Relaxed structures: H2TeO3

Hydrostatic pressure was applied to H2TeO3. The atoms and the lattice relaxed at each pressure.

H2TeO3 (P1), relaxed in PBEsol (GPAW) (doubtful):
12
Lattice="-4.6187 0.0283 -0.0062 0.7676 -4.9934 -0.0491 0.097 1.5555 5.7343" pbc="T T T"
O -2.707 -1.502 0.794
H -2.642 -2.508 1.017
O -2.029 -3.912 1.157
Te -3.793 -0.378 1.848
H -0.861 -3.275 2.09
O -0.163 -2.871 2.719
O -2.693 -0.575 3.447
H -3.398 -0.844 4.16
Te -0.969 -2.771 4.527
O -0.064 -1.224 4.926
H -0.382 0.157 5.138
O -0.281 1.2 5.286

H2TeO3 (P1), relaxed in r2SCAN (VASP):
12
Lattice="-4.5168 -0.0177 -0.0118 0.7 -5.1115 0.0329 0.117 1.5021 5.761" pbc="T T T"
O -2.615 -1.628 0.877
H -2.664 -2.606 1.076
O -2.027 -4.136 1.222
Te -3.719 -0.447 1.858
H -0.816 -3.377 2.164
O -0.152 -2.986 2.798
O -2.649 -0.591 3.477
H -3.297 -0.898 4.187
Te -0.981 -2.905 4.594
O -0.055 -1.398 5.047
H -0.43 0.092 5.17
O -0.282 1.097 5.257

H2TeO3 (P1), at 5 GPa, relaxed in PBEsol (GPAW) (doubtful):
12
Lattice="-4.1338 -0.0043 0.0453 0.6533 -4.9559 -0.0106 0.0312 1.4943 5.4913" pbc="T T T"
O -2.371 -1.56 0.888
H -2.449 -2.572 1.02
O -1.853 -3.99 1.063
Te -3.563 -0.436 1.813
H -0.736 -3.208 1.928
O -0.088 -2.789 2.595
O -2.391 -0.454 3.397
H -3.052 -0.789 4.124
Te -1.082 -2.789 4.362
O -0.085 -1.314 4.871
H -0.45 -0.022 4.929
O -0.321 1.061 5.032

H2TeO3 (P1), at 5 GPa, relaxed in r2SCAN (VASP):
12
Lattice="-4.1447 -0.0447 0.0296 0.6071 -5.0595 0.0345 0.0667 1.4805 5.4902" pbc="T T T"
O -2.38 -1.673 0.913
H -2.525 -2.646 1.05
O -1.892 -4.174 1.094
Te -3.542 -0.487 1.806
H -0.711 -3.261 1.952
O -0.085 -2.884 2.624
O -2.404 -0.508 3.399
H -3.028 -0.835 4.121
Te -1.079 -2.874 4.382
O -0.082 -1.433 4.918
H -0.489 -0.004 4.933
O -0.318 1.01 5.001

H2TeO3 (P1), at 10 GPa, relaxed in PBEsol (GPAW):
12
Lattice="-3.9102 -0.0606 0.1033 0.5516 -4.9817 0.0195 -0.0266 1.4624 5.2921" pbc="T T T"
O -1.84 -4.067 1.037
O -2.238 -1.613 0.987
H -2.416 -2.61 1.073
H -0.744 -3.245 1.824
Te -3.514 -0.443 1.752
O -0.092 -2.86 2.505
O -2.251 -0.288 3.348
H -2.828 -0.633 4.096
Te -1.203 -2.905 4.197
O -0.131 -1.408 4.747
H -0.572 -0.483 4.762
O -0.363 1.031 4.885
